Orthorhombic YNiCu from first principles

YNiCu was built from YCoCu (Imma; itself made from YPt2 by substitution) by replacing Co by Ni.

The geometry is from PBE (GPAW, 650 eV cutoff) under symmetry constraints. Values from the machine-learned potential MACE-MPA-0 follow a separate relaxation.

Computing times, on virtual CPUs of a shared server
Method | k-points | One run
PBE (GPAW) | 11×11×11 | 3.1 min on 8 CPUs
MACE-MPA-0 | n/a | under 1 s on 1 CPU
One run is the wall time to compute the 6-atom cell from scratch, at fixed geometry with those k-points, plus any analysis of its bands, orbitals and charges, which differs between methods.

The density of states is a broadened average over interpolated bands, and can be 20% or more from the value at the Fermi level itself. The properties listed below are for a state with no moment on Ni.

The crystal is orthorhombic (Imma). Its primitive cell in extended XYZ format, in Å:
6
Lattice="-2.5617 2.6232 3.6445 2.5617 -2.6232 3.6445 2.5617 2.6232 -3.6445" pbc="T T T"
Ni 2.562 0 0
Ni 0 0 3.645
Cu 1.281 -1.312 1.822
Cu 1.281 1.312 -1.822
Y 2.562 1.312 2.723
Y 0 1.312 0.922

Property | PBE | MACE-MPA-0
Formation energy (eV/atom) | −0.292 | −0.277
Volume per atom (Å³) | 16.33 | 16.23
Bulk modulus (GPa) | n/a | 95
Density of states at E_F (states/eV per atom) | 0.70 | n/a

It has no band gap in PBE.

At 0 K, MACE-MPA-0 finds no imaginary vibration in a supercell of 48 atoms.